Relaxed structures: CoFe

One point defect at a time was put into CoFe: Co-on-Fe antisite (site 2 of 4); Co vacancy (site 3 of 4); B interstitial. The perfect cell has 32 atoms. Its lattice was held, and the atoms relaxed.

CoFe (P4mm), spin-polarized, relaxed in PBEsol:
{"group": "P4mm", "cell": {"a": 2.787, "c": 11.276}, "sites": [["Co", "1a", 0, 0, 0.2503], ["Co", "1b", 0.5, 0.5, 0.3799], ["Co", "1b", 0.5, 0.5, 0.6263], ["Co", "1b", 0.5, 0.5, 0.8757], ["Fe", "1a", 0, 0, 0.0004], ["Fe", "1a", 0, 0, 0.4998], ["Fe", "1a", 0, 0, 0.7503], ["Fe", "1b", 0.5, 0.5, 0.1297]]}

CoFe (P4mm), spin-polarized, relaxed in r2SCAN:
{"group": "P4mm", "cell": {"a": 2.827, "c": 11.398}, "sites": [["Co", "1a", 0, 0, 0.2524], ["Co", "1b", 0.5, 0.5, 0.3782], ["Co", "1b", 0.5, 0.5, 0.6264], ["Co", "1b", 0.5, 0.5, 0.8752], ["Fe", "1a", 0, 0, 0.5001], ["Fe", "1a", 0, 0, 0.7501], ["Fe", "1a", 0, 0, 0.9987], ["Fe", "1b", 0.5, 0.5, 0.1313]]}

A neutral Co-on-Fe antisite (site 2 of 4) in CoFe (P4mm), 32-atom cell, spin-polarized, relaxed in PBEsol:
{"group": "I4mm", "cell": {"a": 5.574, "c": 22.552}, "sites": [["Co", "2a", 0, 0, 0.1251], ["Co", "2a", 0, 0, 0.3747], ["Co", "2a", 0, 0, 0.8747], ["Co", "4b", 0, 0.5, 0.3748], ["Co", "8c", 0.2487, 0.2487, 0.687], ["Co", "8c", 0.2492, 0.2492, 0.562], ["Co", "8c", 0.2495, 0.2495, 0.3101], ["Fe", "2a", 0, 0, 0.0004], ["Fe", "2a", 0, 0, 0.2489], ["Fe", "2a", 0, 0, 0.4996], ["Fe", "2a", 0, 0, 0.6248], ["Fe", "2a", 0, 0, 0.7502], ["Fe", "4b", 0, 0.5, 0.1249], ["Fe", "4b", 0, 0.5, 0.2499], ["Fe", "4b", 0, 0.5, 0.4999], ["Fe", "8c", 0.2498, 0.2498, 0.9353]]}

A neutral Co-on-Fe antisite (site 2 of 4) in CoFe (P4mm), 32-atom cell, spin-polarized, relaxed in r2SCAN:
{"group": "I4mm", "cell": {"a": 5.654, "c": 22.796}, "sites": [["Co", "2a", 0, 0, 0.1248], ["Co", "2a", 0, 0, 0.3737], ["Co", "2a", 0, 0, 0.8738], ["Co", "4b", 0, 0.5, 0.3739], ["Co", "8c", 0.2492, 0.2492, 0.0627], ["Co", "8c", 0.2492, 0.2492, 0.1866], ["Co", "8c", 0.25, 0.25, 0.8108], ["Fe", "2a", 0, 0, 0.0005], ["Fe", "2a", 0, 0, 0.2498], ["Fe", "2a", 0, 0, 0.5009], ["Fe", "2a", 0, 0, 0.6248], ["Fe", "2a", 0, 0, 0.7495], ["Fe", "4b", 0, 0.5, 0.0008], ["Fe", "4b", 0, 0.5, 0.125], ["Fe", "4b", 0, 0.5, 0.2499], ["Fe", "8c", 0.25, 0.25, 0.4345]]}

A neutral Co vacancy (site 3 of 4) in CoFe (P4mm), 32-atom cell, spin-polarized, relaxed in PBEsol:
{"group": "I4mm", "cell": {"a": 5.574, "c": 22.552}, "sites": [["Co", "2a", 0, 0, 0.057], ["Co", "2a", 0, 0, 0.3114], ["Co", "2a", 0, 0, 0.5613], ["Co", "2a", 0, 0, 0.8151], ["Co", "2a", 0, 0, 0.9367], ["Co", "4b", 0, 0.5, 0.0589], ["Co", "4b", 0, 0.5, 0.3131], ["Co", "4b", 0, 0.5, 0.4368], ["Co", "8c", 0.2477, 0.2477, 0.1241], ["Fe", "2a", 0, 0, 0.1858], ["Fe", "2a", 0, 0, 0.6848], ["Fe", "4b", 0, 0.5, 0.185], ["Fe", "8c", 0.2423, 0.2423, 0.3771], ["Fe", "8c", 0.2428, 0.2428, 0.4979], ["Fe", "8c", 0.2486, 0.2486, 0.7506]]}

A neutral Co vacancy (site 3 of 4) in CoFe (P4mm), 32-atom cell, spin-polarized, relaxed in r2SCAN:
{"group": "I4mm", "cell": {"a": 5.654, "c": 22.796}, "sites": [["Co", "2a", 0, 0, 0.0594], ["Co", "2a", 0, 0, 0.3118], ["Co", "2a", 0, 0, 0.5618], ["Co", "2a", 0, 0, 0.8141], ["Co", "2a", 0, 0, 0.9368], ["Co", "4b", 0, 0.5, 0.0601], ["Co", "4b", 0, 0.5, 0.3133], ["Co", "4b", 0, 0.5, 0.4369], ["Co", "8c", 0.249, 0.249, 0.1231], ["Fe", "2a", 0, 0, 0.1845], ["Fe", "2a", 0, 0, 0.6842], ["Fe", "4b", 0, 0.5, 0.1842], ["Fe", "8c", 0.2435, 0.2435, 0.3768], ["Fe", "8c", 0.2439, 0.2439, 0.498], ["Fe", "8c", 0.2489, 0.2489, 0.7513]]}

A neutral B interstitial in CoFe (P4mm), 32-atom cell, spin-polarized, relaxed in PBEsol:
{"group": "I4mm", "cell": {"a": 5.574, "c": 22.552}, "sites": [["B", "2a", 0, 0, 0.7478], ["Co", "2a", 0, 0, 0.0575], ["Co", "2a", 0, 0, 0.313], ["Co", "2a", 0, 0, 0.4387], ["Co", "2a", 0, 0, 0.5594], ["Co", "2a", 0, 0, 0.8276], ["Co", "2a", 0, 0, 0.9393], ["Co", "4b", 0, 0.5, 0.0593], ["Co", "4b", 0, 0.5, 0.3137], ["Co", "4b", 0, 0.5, 0.438], ["Co", "8c", 0.2381, 0.2381, 0.1228], ["Fe", "2a", 0, 0, 0.1873], ["Fe", "2a", 0, 0, 0.6671], ["Fe", "4b", 0, 0.5, 0.184], ["Fe", "8c", 0.2455, 0.2455, 0.3769], ["Fe", "8c", 0.2494, 0.2494, 0.5003], ["Fe", "8c", 0.2498, 0.2498, 0.2492]]}

A neutral B interstitial in CoFe (P4mm), 32-atom cell, spin-polarized, relaxed in r2SCAN:
{"group": "I4mm", "cell": {"a": 5.654, "c": 22.796}, "sites": [["B", "2a", 0, 0, 0.7485], ["Co", "2a", 0, 0, 0.0592], ["Co", "2a", 0, 0, 0.3131], ["Co", "2a", 0, 0, 0.4385], ["Co", "2a", 0, 0, 0.5586], ["Co", "2a", 0, 0, 0.8274], ["Co", "2a", 0, 0, 0.9394], ["Co", "4b", 0, 0.5, 0.0599], ["Co", "4b", 0, 0.5, 0.3137], ["Co", "4b", 0, 0.5, 0.438], ["Co", "8c", 0.2436, 0.2436, 0.1218], ["Fe", "2a", 0, 0, 0.1846], ["Fe", "2a", 0, 0, 0.6682], ["Fe", "4b", 0, 0.5, 0.1832], ["Fe", "8c", 0.2461, 0.2461, 0.3771], ["Fe", "8c", 0.2496, 0.2496, 0.2503], ["Fe", "8c", 0.2499, 0.2499, 0]]}
